Relaxed structures: InGaSb2

In InGaSb2, a fraction x of the Sb atoms was replaced by As. Every composition used one cell of 16 atoms with 8 of these sites, and the atoms and the lattice relaxed.

InGaSb2 (Cm), relaxed in PBE (VASP):
{"group": "Cm", "cell": {"a": 7.874, "b": 4.55, "c": 15.091, "beta": 100.05}, "sites": [["Ga", "2a", 0.2522, 0, 0.7568], ["Ga", "2a", 0.4981, 0.5, 0.9941], ["In", "2a", 0.0021, 0.5, 0.5054], ["In", "2a", 0.2474, 0.5, 0.2428], ["Sb", "2a", 0.1833, 0.5, 0.0499], ["Sb", "2a", 0.192, 0, 0.5754], ["Sb", "2a", 0.4374, 0.5, 0.8124], ["Sb", "2a", 0.4375, 0, 0.3131]]}

InGaSbAs (Pm), relaxed in PBE (VASP):
{"group": "Pm", "cell": {"a": 7.601, "b": 4.387, "c": 14.572, "beta": 99.91}, "sites": [["As", "1b", 0.1829, 0.5, 0.0488], ["As", "1b", 0.4379, 0.5, 0.8129], ["As", "1b", 0.6927, 0.5, 0.5766], ["As", "1b", 0.9382, 0.5, 0.3124], ["Ga", "1a", 0.0089, 0, 0.9974], ["Ga", "1a", 0.2652, 0, 0.7608], ["Ga", "1b", 0.4855, 0.5, 0.9897], ["Ga", "1b", 0.7403, 0.5, 0.7529], ["In", "1a", 0.5153, 0, 0.511], ["In", "1a", 0.7593, 0, 0.2473], ["In", "1b", 0.2359, 0.5, 0.2375], ["In", "1b", 0.9892, 0.5, 0.5005], ["Sb", "1a", 0.1918, 0, 0.5758], ["Sb", "1a", 0.4374, 0, 0.3144], ["Sb", "1a", 0.6819, 0, 0.05], ["Sb", "1a", 0.9375, 0, 0.8119]]}

In2Ga2SbAs3 (Pm), relaxed in PBE (VASP):
{"group": "Pm", "cell": {"a": 7.466, "b": 4.301, "c": 14.325, "beta": 100.0}, "sites": [["As", "1a", 0.4374, 0, 0.3136], ["As", "1a", 0.9389, 0, 0.8129], ["As", "1b", 0.1837, 0.5, 0.0492], ["As", "1b", 0.4367, 0.5, 0.813], ["As", "1b", 0.6919, 0.5, 0.5772], ["As", "1b", 0.9386, 0.5, 0.3118], ["Ga", "1a", 0.0082, 0, 0.9909], ["Ga", "1a", 0.2537, 0, 0.7635], ["Ga", "1b", 0.4843, 0.5, 0.9895], ["Ga", "1b", 0.7538, 0.5, 0.7575], ["In", "1a", 0.5128, 0, 0.5035], ["In", "1a", 0.7482, 0, 0.2491], ["In", "1b", 0.2496, 0.5, 0.2428], ["In", "1b", 0.9862, 0.5, 0.4994], ["Sb", "1a", 0.1928, 0, 0.5764], ["Sb", "1a", 0.6831, 0, 0.0497]]}

InGaAs2 (Cm), relaxed in PBE (VASP):
{"group": "Cm", "cell": {"a": 7.31, "b": 4.224, "c": 14.051, "beta": 100.02}, "sites": [["As", "2a", 0.1831, 0.5, 0.049], ["As", "2a", 0.1924, 0, 0.5768], ["As", "2a", 0.4373, 0.5, 0.8125], ["As", "2a", 0.4378, 0, 0.3137], ["Ga", "2a", 0.252, 0, 0.7566], ["Ga", "2a", 0.4978, 0.5, 0.9929], ["In", "2a", 0.0022, 0.5, 0.5061], ["In", "2a", 0.2474, 0.5, 0.2424]]}
